Relaxed structures: Ni4GeSi3

In Ni4GeSi3, a fraction x of the Ni atoms was replaced by Co. Every composition used one cell of 8 atoms with 4 of these sites, and the atoms and the lattice relaxed.

CoNi3GeSi3 (Pm), relaxed in LDA (CP2K):
{"group": "Pm", "cell": {"a": 5.122, "b": 3.245, "c": 5.624, "beta": 90.08}, "sites": [["Co", "1a", 0.5052, 0, 0.3115], ["Ge", "1a", 0.6818, 0, 0.9216], ["Ni", "1a", 0.0113, 0, 0.1945], ["Ni", "1b", 0.0025, 0.5, 0.8062], ["Ni", "1b", 0.4873, 0.5, 0.685], ["Si", "1a", 0.1857, 0, 0.5763], ["Si", "1b", 0.3181, 0.5, 0.0875], ["Si", "1b", 0.8081, 0.5, 0.4175]]}

Co2Ni2GeSi3 (Pm), relaxed in PBEsol (VASP):
{"group": "Pm", "cell": {"a": 5.212, "b": 3.173, "c": 5.764, "beta": 90.07}, "sites": [["Co", "1a", 0.5031, 0, 0.3093], ["Co", "1b", 0.0023, 0.5, 0.8031], ["Ge", "1a", 0.689, 0, 0.9249], ["Ni", "1a", 0.0106, 0, 0.1975], ["Ni", "1b", 0.4874, 0.5, 0.6853], ["Si", "1a", 0.1818, 0, 0.5743], ["Si", "1b", 0.3144, 0.5, 0.0776], ["Si", "1b", 0.8114, 0.5, 0.4281]]}

Co2Ni2GeSi3 (Pm), relaxed in LDA (CP2K):
{"group": "Pm", "cell": {"a": 5.146, "b": 3.154, "c": 5.71, "beta": 90.1}, "sites": [["Co", "1a", 0.5031, 0, 0.3082], ["Co", "1b", 0.0016, 0.5, 0.8025], ["Ge", "1a", 0.6897, 0, 0.925], ["Ni", "1a", 0.0098, 0, 0.1977], ["Ni", "1b", 0.4886, 0.5, 0.6861], ["Si", "1a", 0.1834, 0, 0.5749], ["Si", "1b", 0.313, 0.5, 0.078], ["Si", "1b", 0.8108, 0.5, 0.4275]]}

Co3NiGeSi3 (Pm), relaxed in PBEsol (VASP):
{"group": "Pm", "cell": {"a": 5.206, "b": 3.098, "c": 5.864, "beta": 90.11}, "sites": [["Co", "1a", 0.0077, 0, 0.7983], ["Co", "1b", 0.0006, 0.5, 0.2015], ["Co", "1b", 0.4902, 0.5, 0.3086], ["Ge", "1a", 0.6913, 0, 0.0726], ["Ni", "1a", 0.5031, 0, 0.6922], ["Si", "1a", 0.1837, 0, 0.4298], ["Si", "1b", 0.3043, 0.5, 0.9321], ["Si", "1b", 0.8191, 0.5, 0.565]]}

Co3NiGeSi3 (Pm), relaxed in LDA (CP2K):
{"group": "Pm", "cell": {"a": 5.158, "b": 3.073, "c": 5.807, "beta": 90.06}, "sites": [["Co", "1a", 0.0071, 0, 0.7988], ["Co", "1b", 0.0006, 0.5, 0.2015], ["Co", "1b", 0.4908, 0.5, 0.3078], ["Ge", "1a", 0.6923, 0, 0.0729], ["Ni", "1a", 0.5029, 0, 0.6921], ["Si", "1a", 0.1845, 0, 0.4302], ["Si", "1b", 0.3042, 0.5, 0.9311], ["Si", "1b", 0.8176, 0.5, 0.5657]]}

Co4GeSi3 (Pm), spin-polarized, relaxed in LDA (CP2K):
{"group": "Pm", "cell": {"a": 5.238, "b": 2.935, "c": 5.913, "beta": 90.13}, "sites": [["Co", "1a", 0.0074, 0, 0.2034], ["Co", "1a", 0.5023, 0, 0.3043], ["Co", "1b", 0.0017, 0.5, 0.7978], ["Co", "1b", 0.492, 0.5, 0.6925], ["Ge", "1a", 0.6916, 0, 0.9382], ["Si", "1a", 0.189, 0, 0.561], ["Si", "1b", 0.3062, 0.5, 0.0642], ["Si", "1b", 0.8098, 0.5, 0.4387]]}
